Relaxed structures: CdTe

Superlattices of CdTe and ZnTe were built with (001) interfaces. Each has n planes of Cd and then n of Zn, and n was varied. Each stands free: its atoms and lattice relaxed, so the two kinds of layer share one in-plane lattice. The two pure crystals are given unstrained, in the same structure.

CdTe (F-43m), relaxed in r2SCAN+SOC (our DFT code):
{"group": "F-43m", "cell": {"a": 6.558}, "sites": [["Cd", "4a", 0, 0, 0], ["Te", "4c", 0.25, 0.25, 0.25]]}

CdTe (F-43m), relaxed in optB88-vdW (SIESTA):
{"group": "F-43m", "cell": {"a": 6.57}, "sites": [["Cd", "4a", 0, 0, 0], ["Te", "4c", 0.25, 0.25, 0.25]]}

ZnCdTe2 (P-4m2), 1 + 1 superlattice, relaxed in r2SCAN (our DFT code):
{"group": "P-4m2", "cell": {"a": 4.462, "c": 6.387}, "sites": [["Cd", "1c", 0.5, 0.5, 0.5], ["Te", "2g", 0, 0.5, 0.7703], ["Zn", "1a", 0, 0, 0]]}

ZnCdTe2 (P-4m2), 1 + 1 superlattice, relaxed in PBEsol (our DFT code):
{"group": "P-4m2", "cell": {"a": 4.424, "c": 6.32}, "sites": [["Cd", "1c", 0.5, 0.5, 0.5], ["Te", "2g", 0, 0.5, 0.7699], ["Zn", "1a", 0, 0, 0]]}

ZnCdTe2 (P-4m2), 1 + 1 superlattice, relaxed in r2SCAN+SOC (our DFT code):
{"group": "P-4m2", "cell": {"a": 4.462, "c": 6.387}, "sites": [["Cd", "1c", 0.5, 0.5, 0.5], ["Te", "2g", 0, 0.5, 0.7702], ["Zn", "1a", 0, 0, 0]]}

ZnCdTe2 (P-4m2), 1 + 1 superlattice, relaxed in optB88-vdW (SIESTA):
{"group": "P-4m2", "cell": {"a": 4.474, "c": 6.412}, "sites": [["Cd", "1c", 0.5, 0.5, 0.5], ["Te", "2g", 0, 0.5, 0.77], ["Zn", "1a", 0, 0, 0]]}

ZnCdTe2 (P-4m2), 2 + 2 superlattice, relaxed in r2SCAN (our DFT code):
{"group": "P-4m2", "cell": {"a": 4.463, "c": 12.767}, "sites": [["Cd", "2g", 0, 0.5, 0.6346], ["Te", "1a", 0, 0, 0], ["Te", "1d", 0, 0, 0.5], ["Te", "2f", 0.5, 0.5, 0.2302], ["Zn", "2g", 0, 0.5, 0.1155]]}

ZnCdTe2 (P-4m2), 2 + 2 superlattice, relaxed in PBEsol (our DFT code):
{"group": "P-4m2", "cell": {"a": 4.426, "c": 12.631}, "sites": [["Cd", "2g", 0, 0.5, 0.6343], ["Te", "1a", 0, 0, 0], ["Te", "1d", 0, 0, 0.5], ["Te", "2f", 0.5, 0.5, 0.2307], ["Zn", "2g", 0, 0.5, 0.1157]]}

ZnCdTe2 (P-4m2), 3 + 3 superlattice, relaxed in r2SCAN (our DFT code):
{"group": "P-4m2", "cell": {"a": 4.464, "c": 19.148}, "sites": [["Cd", "1d", 0, 0, 0.5], ["Cd", "2f", 0.5, 0.5, 0.3205], ["Te", "2g", 0, 0.5, 0.0769], ["Te", "2g", 0, 0.5, 0.4102], ["Te", "2g", 0, 0.5, 0.7696], ["Zn", "1b", 0.5, 0.5, 0], ["Zn", "2e", 0, 0, 0.1539]]}

ZnCdTe2 (P-4m2), 3 + 3 superlattice, relaxed in PBEsol (our DFT code):
{"group": "P-4m2", "cell": {"a": 4.426, "c": 18.944}, "sites": [["Cd", "1d", 0, 0, 0.5], ["Cd", "2f", 0.5, 0.5, 0.3208], ["Te", "2g", 0, 0.5, 0.0771], ["Te", "2g", 0, 0.5, 0.4104], ["Te", "2g", 0, 0.5, 0.7692], ["Zn", "1b", 0.5, 0.5, 0], ["Zn", "2e", 0, 0, 0.1542]]}

ZnCdTe2 (P-4m2), 4 + 4 superlattice, relaxed in r2SCAN (our DFT code):
{"group": "P-4m2", "cell": {"a": 4.464, "c": 25.53}, "sites": [["Cd", "2g", 0, 0.5, 0.4327], ["Cd", "2g", 0, 0.5, 0.7019], ["Te", "1b", 0.5, 0.5, 0], ["Te", "1c", 0.5, 0.5, 0.5], ["Te", "2e", 0, 0, 0.1154], ["Te", "2e", 0, 0, 0.3654], ["Te", "2f", 0.5, 0.5, 0.2305], ["Zn", "2g", 0, 0.5, 0.1731], ["Zn", "2g", 0, 0.5, 0.9423]]}

ZnCdTe2 (P-4m2), 4 + 4 superlattice, relaxed in PBEsol (our DFT code):
{"group": "P-4m2", "cell": {"a": 4.426, "c": 25.259}, "sites": [["Cd", "2g", 0, 0.5, 0.4328], ["Cd", "2g", 0, 0.5, 0.7016], ["Te", "1b", 0.5, 0.5, 0], ["Te", "1c", 0.5, 0.5, 0.5], ["Te", "2e", 0, 0, 0.1156], ["Te", "2e", 0, 0, 0.3656], ["Te", "2f", 0.5, 0.5, 0.2309], ["Zn", "2g", 0, 0.5, 0.1735], ["Zn", "2g", 0, 0.5, 0.9422]]}

ZnTe (F-43m), relaxed in r2SCAN+SOC (our DFT code):
{"group": "F-43m", "cell": {"a": 6.115}, "sites": [["Te", "4c", 0.25, 0.25, 0.25], ["Zn", "4a", 0, 0, 0]]}

ZnTe (F-43m), relaxed in optB88-vdW (SIESTA):
{"group": "F-43m", "cell": {"a": 6.149}, "sites": [["Te", "4c", 0.25, 0.25, 0.25], ["Zn", "4a", 0, 0, 0]]}
